Relaxed structures: Ga3PSb2

In Ga3PSb2, every Ga atom was replaced by Al or In. Each began in the structure of Ga3PSb2, and the atoms and the lattice relaxed within its symmetry.

Ga3PSb2 (Pmm2), relaxed in r2SCAN:
{"group": "Pmm2", "cell": {"a": 4.177, "b": 12.547, "c": 5.888}, "sites": [["Ga", "1a", 0, 0, 0.9803], ["Ga", "1d", 0.5, 0.5, 0.4854], ["Ga", "2g", 0, 0.3153, 0.9836], ["Ga", "2h", 0.5, 0.163, 0.532], ["P", "2g", 0, 0.159, 0.7506], ["Sb", "1b", 0, 0.5, 0.7512], ["Sb", "1c", 0.5, 0, 0.2516], ["Sb", "2h", 0.5, 0.3243, 0.2495]]}

Ga3PSb2 (Pmm2), relaxed in PBEsol:
{"group": "Pmm2", "cell": {"a": 4.162, "b": 12.518, "c": 5.868}, "sites": [["Ga", "1a", 0, 0, 0.9802], ["Ga", "1d", 0.5, 0.5, 0.4843], ["Ga", "2g", 0, 0.3149, 0.9826], ["Ga", "2h", 0.5, 0.1627, 0.5331], ["P", "2g", 0, 0.1587, 0.7502], ["Sb", "1b", 0, 0.5, 0.7525], ["Sb", "1c", 0.5, 0, 0.2515], ["Sb", "2h", 0.5, 0.324, 0.25]]}

Al3PSb2 (Pmm2), relaxed in r2SCAN (doubtful: two programs disagree under PBEsol):
{"group": "Pmm2", "cell": {"a": 4.198, "b": 12.624, "c": 5.926}, "sites": [["Al", "1a", 0, 0, 0.9792], ["Al", "1d", 0.5, 0.5, 0.4851], ["Al", "2g", 0, 0.315, 0.9824], ["Al", "2h", 0.5, 0.1625, 0.5336], ["P", "2g", 0, 0.1587, 0.7498], ["Sb", "1b", 0, 0.5, 0.7527], ["Sb", "1c", 0.5, 0, 0.2518], ["Sb", "2h", 0.5, 0.3235, 0.2497]]}

Al3PSb2 (Pmm2), relaxed in PBEsol (doubtful: two programs disagree under PBEsol):
{"group": "Pmm2", "cell": {"a": 4.188, "b": 12.593, "c": 5.903}, "sites": [["Al", "1a", 0, 0, 0.9792], ["Al", "1d", 0.5, 0.5, 0.4848], ["Al", "2g", 0, 0.3146, 0.9819], ["Al", "2h", 0.5, 0.1624, 0.5344], ["P", "2g", 0, 0.1584, 0.7493], ["Sb", "1b", 0, 0.5, 0.7535], ["Sb", "1c", 0.5, 0, 0.2517], ["Sb", "2h", 0.5, 0.3233, 0.2498]]}

In3PSb2 (Pmm2), relaxed in PBEsol:
{"group": "Pmm2", "cell": {"a": 4.454, "b": 13.408, "c": 6.287}, "sites": [["In", "1a", 0, 0, 0.982], ["In", "1d", 0.5, 0.5, 0.4861], ["In", "2g", 0, 0.3165, 0.9831], ["In", "2h", 0.5, 0.163, 0.5307], ["P", "2g", 0, 0.1592, 0.7492], ["Sb", "1b", 0, 0.5, 0.7541], ["Sb", "1c", 0.5, 0, 0.2518], ["Sb", "2h", 0.5, 0.3247, 0.25]]}

Al3PSb2 (Pmm2), held on the lattice of Ga3PSb2, relaxed in r2SCAN:
{"group": "Pmm2", "cell": {"a": 4.177, "b": 12.547, "c": 5.889}, "sites": [["Al", "1a", 0, 0, 0.9792], ["Al", "1d", 0.5, 0.5, 0.485], ["Al", "2g", 0, 0.3149, 0.9822], ["Al", "2h", 0.5, 0.1625, 0.5342], ["P", "2g", 0, 0.1586, 0.7494], ["Sb", "1b", 0, 0.5, 0.7531], ["Sb", "1c", 0.5, 0, 0.2517], ["Sb", "2h", 0.5, 0.3234, 0.2497]]}

Al3PSb2 (Pmm2), held on the lattice of Ga3PSb2, relaxed in PBEsol:
{"group": "Pmm2", "cell": {"a": 4.162, "b": 12.518, "c": 5.868}, "sites": [["Al", "1a", 0, 0, 0.9792], ["Al", "1d", 0.5, 0.5, 0.4845], ["Al", "2g", 0, 0.3146, 0.9815], ["Al", "2h", 0.5, 0.1624, 0.5349], ["P", "2g", 0, 0.1583, 0.749], ["Sb", "1b", 0, 0.5, 0.7541], ["Sb", "1c", 0.5, 0, 0.2518], ["Sb", "2h", 0.5, 0.3232, 0.2499]]}
